Relaxed structures: Sc3O

Films of Sc3O with (10-10) faces were cut to different thicknesses. Each has the bulk's composition, and bare surfaces. The in-plane lattice was held at the bulk's, and all atoms relaxed.

The (10-10) surface of Sc3O (R-3c), 4.8 Å film, relaxed in r2SCAN:
24
Lattice="5.641 0 0 0 15.4776 0 0 0 16.3678" pbc="T T F"
Sc 4.12 1.279 6.329
Sc 1.521 9.018 6.329
Sc 4.499 6.224 6.632
Sc 1.142 13.963 6.632
O 2.56 2.468 6.66
Sc 1.159 3.947 6.703
O 3.081 10.207 6.66
Sc 4.482 11.686 6.703
Sc 3.875 3.635 8.12
Sc 1.766 11.373 8.12
Sc 1.614 1.29 8.184
O 0 5.159 8.184
Sc 1.766 6.684 8.247
Sc 4.027 9.029 8.184
O 0 12.898 8.184
Sc 3.875 14.423 8.247
O 2.56 0.112 9.708
Sc 1.142 4.094 9.735
Sc 4.482 6.371 9.665
O 3.081 7.851 9.708
Sc 4.499 11.833 9.735
Sc 1.159 14.11 9.665
Sc 4.12 1.301 10.039
Sc 1.521 9.039 10.039

The (10-10) surface of Sc3O (R-3c), 4.8 Å film, relaxed in PBEsol:
24
Lattice="5.5792 0 0 0 15.2894 0 0 0 16.3678" pbc="T T F"
Sc 4.159 1.28 6.466
Sc 1.42 8.925 6.466
Sc 4.484 6.187 6.643
Sc 1.096 13.831 6.643
O 2.552 2.46 6.697
Sc 1.116 3.904 6.702
O 3.027 10.104 6.697
Sc 4.463 11.549 6.702
Sc 3.798 3.682 8.101
Sc 1.781 11.327 8.101
Sc 1.619 1.274 8.184
O 0 5.096 8.184
Sc 3.96 8.919 8.184
O 0 12.741 8.184
Sc 1.781 6.511 8.267
Sc 3.798 14.155 8.267
O 2.552 0.089 9.671
Sc 1.096 4.006 9.725
Sc 4.463 6.289 9.666
O 3.027 7.733 9.671
Sc 4.484 11.651 9.725
Sc 1.116 13.934 9.666
Sc 4.159 1.268 9.902
Sc 1.42 8.913 9.902

The (10-10) surface of Sc3O (R-3c), 6.4 Å film, relaxed in r2SCAN:
32
Lattice="5.641 0 0 0 15.4776 0 0 0 17.9785" pbc="T T F"
Sc 4.3 1.373 6.443
Sc 1.341 9.112 6.443
Sc 4.504 6.255 6.601
Sc 1.137 13.994 6.601
Sc 1.147 3.861 6.663
Sc 4.494 11.599 6.663
O 2.621 2.453 6.757
O 3.02 10.192 6.757
O 5.64 5.162 8.002
O 0.001 12.901 8.002
Sc 1.831 1.174 8.227
Sc 3.826 3.772 8.154
Sc 3.81 8.913 8.227
Sc 1.815 11.51 8.154
Sc 1.757 6.566 8.287
Sc 3.884 14.304 8.287
Sc 4.577 6.332 9.692
Sc 1.064 14.071 9.692
Sc 4.636 1.388 9.825
Sc 0.989 3.985 9.752
Sc 1.005 9.126 9.825
Sc 4.652 11.724 9.752
O 2.82 7.736 9.976
O 2.822 15.475 9.976
O 0.199 2.706 11.221
O 5.442 10.445 11.221
Sc 1.673 1.299 11.315
Sc 3.968 9.037 11.315
Sc 1.683 6.643 11.378
Sc 3.958 14.382 11.378
Sc 4.161 3.786 11.536
Sc 1.48 11.525 11.536

The (10-10) surface of Sc3O (R-3c), 6.4 Å film, relaxed in PBEsol:
32
Lattice="5.5792 0 0 0 15.2894 0 0 0 17.9785" pbc="T T F"
Sc 4.291 1.343 6.501
Sc 1.288 8.987 6.501
Sc 4.491 6.207 6.625
Sc 1.089 13.851 6.625
Sc 1.161 3.835 6.676
Sc 4.418 11.479 6.676
O 2.631 2.44 6.775
O 2.948 10.085 6.775
O 0.043 5.095 8.032
O 5.536 12.74 8.032
Sc 1.795 1.178 8.236
Sc 3.816 3.747 8.164
Sc 3.784 8.823 8.236
Sc 1.764 11.392 8.164
Sc 1.794 6.47 8.309
Sc 3.785 14.114 8.309
Sc 0.995 3.919 9.743
Sc 4.583 6.272 9.669
Sc 4.585 11.563 9.743
Sc 0.996 13.916 9.669
Sc 4.553 1.349 9.815
Sc 1.026 8.994 9.815
O 2.746 0.001 9.947
O 2.833 7.646 9.947
O 0.159 2.656 11.204
O 5.42 10.301 11.204
Sc 1.628 1.262 11.302
Sc 3.951 8.907 11.302
Sc 1.701 6.534 11.354
Sc 3.878 14.179 11.354
Sc 4.078 3.754 11.477
Sc 1.501 11.399 11.477

The (10-10) surface of Sc3O (R-3c), 8.1 Å film, relaxed in r2SCAN:
40
Lattice="5.641 0 0 0 15.4776 0 0 0 19.5892" pbc="T T F"
Sc 4.285 1.376 6.395
Sc 1.356 9.115 6.395
Sc 4.505 6.266 6.55
Sc 1.136 14.005 6.55
Sc 1.138 3.884 6.649
Sc 4.503 11.623 6.649
O 2.629 2.482 6.738
O 3.012 10.221 6.738
O 5.625 5.158 7.981
O 0.016 12.897 7.981
Sc 3.829 3.777 8.115
Sc 1.812 11.515 8.115
Sc 1.792 1.194 8.185
Sc 1.749 6.568 8.246
Sc 3.849 8.933 8.185
Sc 3.892 14.307 8.246
Sc 4.571 6.346 9.671
Sc 1.07 14.085 9.671
O 2.821 0 9.795
Sc 0.891 3.869 9.795
O 2.821 7.739 9.795
Sc 4.75 11.608 9.795
Sc 4.571 1.393 9.918
Sc 1.07 9.131 9.918
Sc 1.749 1.171 11.343
Sc 3.892 8.91 11.343
Sc 1.792 6.545 11.404
Sc 3.849 14.283 11.404
Sc 3.829 3.962 11.474
Sc 1.812 11.701 11.474
O 5.625 2.581 11.609
O 0.016 10.319 11.609
Sc 1.138 3.855 12.941
O 2.629 5.257 12.851
Sc 4.503 11.593 12.941
O 3.012 12.996 12.851
Sc 4.505 1.473 13.039
Sc 1.136 9.211 13.039
Sc 4.285 6.362 13.194
Sc 1.356 14.101 13.194

The (10-10) surface of Sc3O (R-3c), 8.1 Å film, relaxed in PBEsol:
40
Lattice="5.5792 0 0 0 15.2894 0 0 0 19.5892" pbc="T T F"
Sc 4.28 1.349 6.46
Sc 1.299 8.994 6.46
Sc 4.468 6.21 6.597
Sc 1.111 13.854 6.597
Sc 1.133 3.842 6.68
Sc 4.446 11.487 6.68
O 2.629 2.456 6.758
O 2.95 10.101 6.758
O 0.001 5.09 8.029
O 5.579 12.735 8.029
Sc 3.794 3.746 8.144
Sc 1.785 11.391 8.144
Sc 1.781 1.19 8.205
Sc 3.798 8.835 8.205
Sc 1.75 6.464 8.275
Sc 3.829 14.108 8.275
Sc 4.542 6.278 9.689
Sc 1.037 13.923 9.689
O 2.79 0 9.795
Sc 0.91 3.822 9.795
O 2.79 7.645 9.795
Sc 4.67 11.467 9.795
Sc 4.542 1.367 9.901
Sc 1.037 9.011 9.901
Sc 1.75 1.181 11.314
Sc 3.829 8.826 11.314
Sc 3.794 3.898 11.445
Sc 1.781 6.455 11.384
Sc 1.785 11.543 11.445
Sc 3.798 14.099 11.384
O 0.001 2.555 11.56
O 5.579 10.199 11.56
O 2.629 5.189 12.831
O 2.95 12.834 12.831
Sc 1.133 3.802 12.909
Sc 4.446 11.447 12.909
Sc 4.468 1.435 12.992
Sc 1.111 9.08 12.992
Sc 4.28 6.296 13.129
Sc 1.299 13.94 13.129
